Relaxed structures: V2NbTa2C5

In V2NbTa2C5, one C atom in 20 (next to 3 Nb and 3 V) was replaced by N or Ge. All runs used one cell of 40 atoms, in which the atoms and the lattice relaxed.

V2NbTa2C5 (R-3m), relaxed in r2SCAN+D3(BJ)+SOC:
{"group": "R-3m", "cell": {"a": 3.082, "c": 37.175}, "sites": [["C", "3a", 0, 0, 0], ["C", "6c", 0, 0, 0.2015], ["C", "6c", 0, 0, 0.4029], ["Nb", "3b", 0, 0, 0.5], ["Ta", "6c", 0, 0, 0.2976], ["V", "6c", 0, 0, 0.1003]]}

V2NbTa2C5 (R-3m), relaxed in HSE06:
{"group": "R-3m", "cell": {"a": 3.079, "c": 37.005}, "sites": [["C", "3a", 0, 0, 0], ["C", "6c", 0, 0, 0.2013], ["C", "6c", 0, 0, 0.4034], ["Nb", "3b", 0, 0, 0.5], ["Ta", "6c", 0, 0, 0.2971], ["V", "6c", 0, 0, 0.1003]]}

V2NbTa2C5 (R-3m), relaxed in HSEsol:
{"group": "R-3m", "cell": {"a": 3.062, "c": 36.815}, "sites": [["C", "3a", 0, 0, 0], ["C", "6c", 0, 0, 0.2014], ["C", "6c", 0, 0, 0.4035], ["Nb", "3b", 0, 0, 0.5], ["Ta", "6c", 0, 0, 0.2971], ["V", "6c", 0, 0, 0.1003]]}

N substituting for C (next to 3 Nb and 3 V) in V2NbTa2C5 (R-3m), 1 in 20, relaxed in r2SCAN:
{"group": "R3m", "cell": {"a": 6.186, "c": 37.317}, "sites": [["C", "3a", 0, 0, 0.0969], ["C", "3a", 0, 0, 0.5003], ["C", "3a", 0, 0, 0.7007], ["C", "3a", 0, 0, 0.9019], ["C", "9b", 0.0004, 0.5002, 0.9032], ["C", "9b", 0.1667, 0.3334, 0.4306], ["C", "9b", 0.1678, 0.3355, 0.8332], ["C", "9b", 0.1678, 0.3356, 0.0349], ["C", "9b", 0.168, 0.336, 0.6321], ["N", "3a", 0, 0, 0.2996], ["Nb", "3a", 0, 0, 0.0016], ["Nb", "9b", 0.1692, 0.3385, 0.3333], ["Ta", "3a", 0, 0, 0.2034], ["Ta", "3a", 0, 0, 0.7982], ["Ta", "9b", 0.1672, 0.3343, 0.1305], ["Ta", "9b", 0.1677, 0.3355, 0.5354], ["V", "3a", 0, 0, 0.3987], ["V", "3a", 0, 0, 0.5997], ["V", "9b", 0.0196, 0.5098, 0.3997], ["V", "9b", 0.0242, 0.5121, 0.6]]}

N substituting for C (next to 3 Nb and 3 V) in V2NbTa2C5 (R-3m), 1 in 20, relaxed in PBEsol:
{"group": "R3m", "cell": {"a": 6.146, "c": 37.091}, "sites": [["C", "3a", 0, 0, 0.0976], ["C", "3a", 0, 0, 0.2991], ["C", "3a", 0, 0, 0.4998], ["C", "3a", 0, 0, 0.9037], ["C", "9b", 0.0014, 0.5007, 0.2983], ["C", "9b", 0.0016, 0.5008, 0.7013], ["C", "9b", 0.0019, 0.501, 0.5001], ["C", "9b", 0.1667, 0.3335, 0.2364], ["C", "9b", 0.1669, 0.3338, 0.4297], ["N", "3a", 0, 0, 0.701], ["Nb", "3a", 0, 0, 0.999], ["Nb", "9b", 0.0043, 0.5022, 0], ["Ta", "3a", 0, 0, 0.202], ["Ta", "3a", 0, 0, 0.7968], ["Ta", "9b", 0.0007, 0.5004, 0.2026], ["Ta", "9b", 0.002, 0.501, 0.7979], ["V", "3a", 0, 0, 0.3999], ["V", "3a", 0, 0, 0.601], ["V", "9b", 0.1738, 0.3476, 0.9338], ["V", "9b", 0.177, 0.354, 0.7331]]}

N substituting for C (next to 3 Nb and 3 V) in V2NbTa2C5 (R-3m), 1 in 20, relaxed in r2SCAN+D3(BJ)+SOC:
{"group": "R3m", "cell": {"a": 6.162, "c": 37.181}, "sites": [["C", "3a", 0, 0, 0.098], ["C", "3a", 0, 0, 0.2993], ["C", "3a", 0, 0, 0.4997], ["C", "3a", 0, 0, 0.9032], ["C", "9b", 0.002, 0.501, 0.2984], ["C", "9b", 0.0022, 0.5011, 0.5002], ["C", "9b", 0.0024, 0.5012, 0.7012], ["C", "9b", 0.1667, 0.3334, 0.2361], ["C", "9b", 0.1669, 0.3338, 0.43], ["N", "3a", 0, 0, 0.7006], ["Nb", "3a", 0, 0, 0.9986], ["Nb", "9b", 0.0049, 0.5024, 0], ["Ta", "3a", 0, 0, 0.2019], ["Ta", "3a", 0, 0, 0.7967], ["Ta", "9b", 0.0009, 0.5004, 0.2027], ["Ta", "9b", 0.0021, 0.5011, 0.7979], ["V", "3a", 0, 0, 0.4002], ["V", "3a", 0, 0, 0.6012], ["V", "9b", 0.1755, 0.351, 0.9337], ["V", "9b", 0.1782, 0.3563, 0.7333]]}

N substituting for C (next to 3 Nb and 3 V) in V2NbTa2C5 (R-3m), 1 in 20, relaxed in HSE06:
{"group": "R3m", "cell": {"a": 6.156, "c": 37.069}, "sites": [["C", "3a", 0, 0, 0.0963], ["C", "3a", 0, 0, 0.5003], ["C", "3a", 0, 0, 0.7002], ["C", "3a", 0, 0, 0.9018], ["C", "9b", 0.0005, 0.5002, 0.9038], ["C", "9b", 0.1668, 0.3336, 0.4302], ["C", "9b", 0.1679, 0.3358, 0.0351], ["C", "9b", 0.168, 0.3361, 0.8331], ["C", "9b", 0.1685, 0.337, 0.6323], ["N", "3a", 0, 0, 0.2997], ["Nb", "3a", 0, 0, 0.0021], ["Nb", "9b", 0.169, 0.3381, 0.3332], ["Ta", "3a", 0, 0, 0.2036], ["Ta", "3a", 0, 0, 0.7983], ["Ta", "9b", 0.1671, 0.3343, 0.1301], ["Ta", "9b", 0.1679, 0.3359, 0.5357], ["V", "3a", 0, 0, 0.3984], ["V", "3a", 0, 0, 0.5997], ["V", "9b", 0.0252, 0.5126, 0.3996], ["V", "9b", 0.0288, 0.5144, 0.6]]}

N substituting for C (next to 3 Nb and 3 V) in V2NbTa2C5 (R-3m), 1 in 20, relaxed in HSEsol:
{"group": "R3m", "cell": {"a": 6.122, "c": 36.868}, "sites": [["C", "3a", 0, 0, 0.098], ["C", "3a", 0, 0, 0.2997], ["C", "3a", 0, 0, 0.4997], ["C", "3a", 0, 0, 0.9039], ["C", "9b", 0.0002, 0.5001, 0.9032], ["C", "9b", 0.0022, 0.5011, 0.2981], ["C", "9b", 0.0027, 0.5014, 0.5002], ["C", "9b", 0.0033, 0.5017, 0.7011], ["C", "9b", 0.1669, 0.3338, 0.4294], ["N", "3a", 0, 0, 0.7006], ["Nb", "3a", 0, 0, 0.9981], ["Nb", "9b", 0.0046, 0.5023, 0.0001], ["Ta", "3a", 0, 0, 0.2018], ["Ta", "3a", 0, 0, 0.7964], ["Ta", "9b", 0.0011, 0.5005, 0.2032], ["Ta", "9b", 0.0026, 0.5013, 0.7976], ["V", "3a", 0, 0, 0.4002], ["V", "3a", 0, 0, 0.6014], ["V", "9b", 0.1789, 0.3579, 0.9338], ["V", "9b", 0.1805, 0.3611, 0.7333]]}

Ge substituting for C (next to 3 Nb and 3 V) in V2NbTa2C5 (R-3m), 1 in 20, relaxed in r2SCAN:
{"group": "R3m", "cell": {"a": 6.257, "c": 37.532}, "sites": [["C", "3a", 0, 0, 0.1019], ["C", "3a", 0, 0, 0.297], ["C", "3a", 0, 0, 0.5005], ["C", "3a", 0, 0, 0.9023], ["C", "9b", 0.0013, 0.5007, 0.2977], ["C", "9b", 0.0035, 0.5017, 0.5004], ["C", "9b", 0.0035, 0.5017, 0.0974], ["C", "9b", 0.0054, 0.5027, 0.7008], ["C", "9b", 0.167, 0.334, 0.2354], ["Ge", "3a", 0, 0, 0.7076], ["Nb", "3a", 0, 0, 0.9977], ["Nb", "9b", 0.015, 0.5075, 0.9973], ["Ta", "3a", 0, 0, 0.202], ["Ta", "3a", 0, 0, 0.7964], ["Ta", "9b", 0.0007, 0.5003, 0.2028], ["Ta", "9b", 0.0014, 0.5007, 0.7987], ["V", "3a", 0, 0, 0.4017], ["V", "3a", 0, 0, 0.5999], ["V", "9b", 0.1747, 0.3494, 0.9325], ["V", "9b", 0.1928, 0.3855, 0.7348]]}

Ge substituting for C (next to 3 Nb and 3 V) in V2NbTa2C5 (R-3m), 1 in 20, relaxed in PBEsol:
{"group": "R3m", "cell": {"a": 6.216, "c": 37.292}, "sites": [["C", "3a", 0, 0, 0.0971], ["C", "3a", 0, 0, 0.4995], ["C", "3a", 0, 0, 0.7034], ["C", "3a", 0, 0, 0.8983], ["C", "9b", 0.0009, 0.5004, 0.0976], ["C", "9b", 0.1667, 0.3335, 0.0358], ["C", "9b", 0.1676, 0.3351, 0.2365], ["C", "9b", 0.1683, 0.3367, 0.8329], ["C", "9b", 0.1685, 0.3369, 0.6325], ["Ge", "3a", 0, 0, 0.2926], ["Nb", "3a", 0, 0, 0.0013], ["Nb", "9b", 0.1743, 0.3486, 0.3363], ["Ta", "3a", 0, 0, 0.2033], ["Ta", "3a", 0, 0, 0.7979], ["Ta", "9b", 0.1669, 0.3339, 0.1306], ["Ta", "9b", 0.167, 0.3339, 0.5347], ["V", "3a", 0, 0, 0.4004], ["V", "3a", 0, 0, 0.5992], ["V", "9b", 0.0125, 0.5062, 0.4006], ["V", "9b", 0.0508, 0.5254, 0.5981]]}

Ge substituting for C (next to 3 Nb and 3 V) in V2NbTa2C5 (R-3m), 1 in 20, relaxed in r2SCAN+D3(BJ)+SOC:
{"group": "R3m", "cell": {"a": 6.232, "c": 37.386}, "sites": [["C", "3a", 0, 0, 0.0976], ["C", "3a", 0, 0, 0.4996], ["C", "3a", 0, 0, 0.7031], ["C", "3a", 0, 0, 0.8981], ["C", "9b", 0.0007, 0.5003, 0.0979], ["C", "9b", 0.1672, 0.3345, 0.0357], ["C", "9b", 0.1682, 0.3364, 0.236], ["C", "9b", 0.1684, 0.3369, 0.8329], ["C", "9b", 0.1691, 0.3382, 0.6325], ["Ge", "3a", 0, 0, 0.2924], ["Nb", "3a", 0, 0, 0.0022], ["Nb", "9b", 0.1741, 0.3482, 0.336], ["Ta", "3a", 0, 0, 0.2035], ["Ta", "3a", 0, 0, 0.798], ["Ta", "9b", 0.167, 0.334, 0.1306], ["Ta", "9b", 0.1672, 0.3345, 0.5347], ["V", "3a", 0, 0, 0.4002], ["V", "3a", 0, 0, 0.5985], ["V", "9b", 0.0152, 0.5076, 0.4008], ["V", "9b", 0.0519, 0.5259, 0.5985]]}

Ge substituting for C (next to 3 Nb and 3 V) in V2NbTa2C5 (R-3m), 1 in 20, relaxed in HSE06:
{"group": "R3m", "cell": {"a": 6.23, "c": 37.23}, "sites": [["C", "3a", 0, 0, 0.1017], ["C", "3a", 0, 0, 0.2975], ["C", "3a", 0, 0, 0.5004], ["C", "3a", 0, 0, 0.9029], ["C", "9b", 0.0025, 0.5013, 0.2976], ["C", "9b", 0.0034, 0.5017, 0.0967], ["C", "9b", 0.0038, 0.5019, 0.5004], ["C", "9b", 0.0067, 0.5033, 0.7005], ["C", "9b", 0.1669, 0.3337, 0.2358], ["Ge", "3a", 0, 0, 0.7087], ["Nb", "3a", 0, 0, 0.9962], ["Nb", "9b", 0.0145, 0.5073, 0.9978], ["Ta", "3a", 0, 0, 0.2019], ["Ta", "3a", 0, 0, 0.7963], ["Ta", "9b", 0.0008, 0.5004, 0.2032], ["Ta", "9b", 0.0013, 0.5007, 0.7983], ["V", "3a", 0, 0, 0.402], ["V", "3a", 0, 0, 0.6003], ["V", "9b", 0.1773, 0.3546, 0.9326], ["V", "9b", 0.1945, 0.389, 0.7344]]}

Ge substituting for C (next to 3 Nb and 3 V) in V2NbTa2C5 (R-3m), 1 in 20, relaxed in HSEsol:
{"group": "R3m", "cell": {"a": 6.194, "c": 37.026}, "sites": [["C", "3a", 0, 0, 0.1017], ["C", "3a", 0, 0, 0.2974], ["C", "3a", 0, 0, 0.5004], ["C", "3a", 0, 0, 0.9031], ["C", "9b", 0.0021, 0.5011, 0.2975], ["C", "9b", 0.0029, 0.5014, 0.0965], ["C", "9b", 0.0038, 0.5019, 0.5004], ["C", "9b", 0.0061, 0.5031, 0.7006], ["C", "9b", 0.1669, 0.3339, 0.236], ["Ge", "3a", 0, 0, 0.7087], ["Nb", "3a", 0, 0, 0.9967], ["Nb", "9b", 0.0142, 0.5071, 0.9977], ["Ta", "3a", 0, 0, 0.202], ["Ta", "3a", 0, 0, 0.7963], ["Ta", "9b", 0.0009, 0.5004, 0.2032], ["Ta", "9b", 0.0012, 0.5006, 0.7983], ["V", "3a", 0, 0, 0.4017], ["V", "3a", 0, 0, 0.6001], ["V", "9b", 0.177, 0.354, 0.9326], ["V", "9b", 0.1941, 0.3882, 0.7346]]}
